Orthorhombic TiCrO3F2 from first principles

The starting structure is that of CuWO3F2 (P21/m), with Cu replaced by Cr, and W replaced by Ti.

Method
VASP relaxed the atoms and the lattice in PBE+U, with PBE PAW potentials (O, F, Ti_pv, Cr_pv), a 520 eV cutoff, Gaussian smearing of 0.05 eV, U = 3.7 eV on Cr d and 7×2×7 k-points along the computed cell's own vectors. r2SCAN was run once at that geometry, with no U, from the same starting spins. Its potential for Cr has the 3p shell in the core. The spins are collinear and spin–orbit coupling is left out, so no moment has an orbital part. An atom's moment is the part within a sphere round it, so the atoms' moments needn't add up to the cell's. In a test, such moments on V to Ni lay typically 0.2 to 0.4 μB from measured ordered moments. In a test, a search of spin orders like the one below ended with antiparallel spins for three in four known antiferromagnets, and with parallel ones for seven in eight ferromagnets.

Computing times, on virtual CPUs of a shared Intel Xeon server
Method | k-points | Work | Runs | Total CPU time
PBE+U (VASP) | 7×2×7 | 1 cell of 14 atoms, relaxed | 9 | 10 h
r2SCAN (VASP) | 7×2×7 | 1 cell of 14 atoms, fixed geometry | 1 | 68 min
A total includes any relaxation, mostly from another method's geometry, and further runs for band edges, spin states, other properties or references, whose cells and meshes can differ.

The atoms moved far, or the cell changed much in shape, as it relaxed. So its bonds may not be those of the starting structure. In a metal, r2SCAN tends to overstate moments. The PBE+U formation energy is against the pure elements, each relaxed by the same method but with no U on Cr. It includes the fitted corrections of Wang et al. (2021) that the Materials Project uses: −0.687 eV for each O, −0.462 eV for each F and −1.999 eV for each Cr. In a test on known compounds, such values lay typically 0.05 eV per atom from measured enthalpies, and over 0.18 in one case of ten. It doesn't show whether the crystal is stable against other compounds.

Results
Net spin moment of the 14-atom cell: PBE+U gives 4.00 μB, r2SCAN gives 4.00 μB
Formation energy: PBE+U gives −2.777 eV/atom
Volume: PBE+U gives 13.94 Å³ per atom

In PBE+U the state given has parallel spins, and no gap or one of under 0.1 eV. Its spins started with sizes of 0.6 μB on Ti and 4 μB on Cr. The crystal was first relaxed from a start with parallel spins, and two other patterns of signs were then tried at that geometry. The first state is the one given. The nearest other had antiparallel spins that cancel, and lay 41 meV per atom of Cr above it. An order that wasn't tried may lie lower. The relaxation kept the symmetry of the atoms and their starting spins. Any distortions of under 0.02 Å were then averaged out. The crystal started in the space group P21/m and ended in Cmcm.

Structure
The crystal is orthorhombic (Cmcm). Its 14-atom cell in fractional coordinates:
a, b, c = 3.136, 11.964, 5.434 Å; α, β, γ = 90°, 106.77°, 90°
O 0.0919 0.6312 0.6838
O 0.9081 0.3688 0.3162
O 0.9081 0.1312 0.3162
O 0.2084 0.25 0.9169
O 0.7916 0.75 0.0831
O 0.0919 0.8688 0.6838
F 0.3977 0.9474 0.2954
F 0.6023 0.0526 0.7046
F 0.6023 0.4474 0.7046
F 0.3977 0.5526 0.2954
Ti 0.7986 0.25 0.0973
Ti 0.2014 0.75 0.9027
Cr 0 0.5 0.5
Cr 0 0 0.5

Spin moments in μB, in the same order of atoms:
PBE+U: −0.27 −0.27 −0.27 −0.02 −0.02 −0.27 −0.02 −0.02 −0.02 −0.02 0.07 0.07 2.55 2.55
r2SCAN: −0.21 −0.21 −0.21 −0.02 −0.02 −0.21 0.00 0.00 0.00 0.00 0.08 0.08 2.36 2.36